Relaxed structures: Fe2Pt3Ni3

A uniaxial stress strained Fe2Pt3Ni3 along [001]. Positive strain is tensile. The atoms and the rest of the lattice relaxed, so that the only stress is the imposed one.

Fe2Pt3Ni3 (P4mm), -2% uniaxial strain along [001], spin-polarized, relaxed in PBEsol (Quantum ESPRESSO) (doubtful):
{"group": "P4mm", "cell": {"a": 3.767, "c": 7.048}, "sites": [["Fe", "1a", 0, 0, 0.5193], ["Fe", "1a", 0, 0, 0.9804], ["Ni", "1b", 0.5, 0.5, 0.9835], ["Ni", "2c", 0, 0.5, 0.7607], ["Pt", "1b", 0.5, 0.5, 0.5198], ["Pt", "2c", 0, 0.5, 0.2378]]}

Fe2Pt3Ni3 (P4mm), -1% uniaxial strain along [001], spin-polarized, relaxed in PBEsol (Quantum ESPRESSO) (doubtful):
{"group": "P4mm", "cell": {"a": 3.752, "c": 7.12}, "sites": [["Fe", "1a", 0, 0, 0.5189], ["Fe", "1a", 0, 0, 0.9808], ["Ni", "1b", 0.5, 0.5, 0.9841], ["Ni", "2c", 0, 0.5, 0.7604], ["Pt", "1b", 0.5, 0.5, 0.5194], ["Pt", "2c", 0, 0.5, 0.238]]}

Fe2Pt3Ni3 (P4mm), +1% uniaxial strain along [001], spin-polarized, relaxed in PBEsol (Quantum ESPRESSO) (doubtful):
{"group": "P4mm", "cell": {"a": 3.726, "c": 7.264}, "sites": [["Fe", "1a", 0, 0, 0.518], ["Fe", "1a", 0, 0, 0.9816], ["Ni", "1b", 0.5, 0.5, 0.9852], ["Ni", "2c", 0, 0.5, 0.7601], ["Pt", "1b", 0.5, 0.5, 0.5185], ["Pt", "2c", 0, 0.5, 0.2382]]}

Fe2Pt3Ni3 (P4mm), +2% uniaxial strain along [001], spin-polarized, relaxed in PBEsol (Quantum ESPRESSO) (doubtful):
{"group": "P4mm", "cell": {"a": 3.691, "c": 7.335}, "sites": [["Fe", "1a", 0, 0, 0.5173], ["Fe", "1a", 0, 0, 0.9862], ["Ni", "1b", 0.5, 0.5, 0.9827], ["Ni", "2c", 0, 0.5, 0.762], ["Pt", "1b", 0.5, 0.5, 0.5184], ["Pt", "2c", 0, 0.5, 0.2357]]}

Fe2Pt3Ni3 (P4mm), +2% uniaxial strain along [001], other dimensions held, spin-polarized, relaxed in PBEsol (Quantum ESPRESSO) (doubtful):
{"group": "P4mm", "cell": {"a": 3.739, "c": 7.335}, "sites": [["Fe", "1a", 0, 0, 0.5173], ["Fe", "1a", 0, 0, 0.9823], ["Ni", "1b", 0.5, 0.5, 0.9858], ["Ni", "2c", 0, 0.5, 0.7598], ["Pt", "1b", 0.5, 0.5, 0.5182], ["Pt", "2c", 0, 0.5, 0.2384]]}
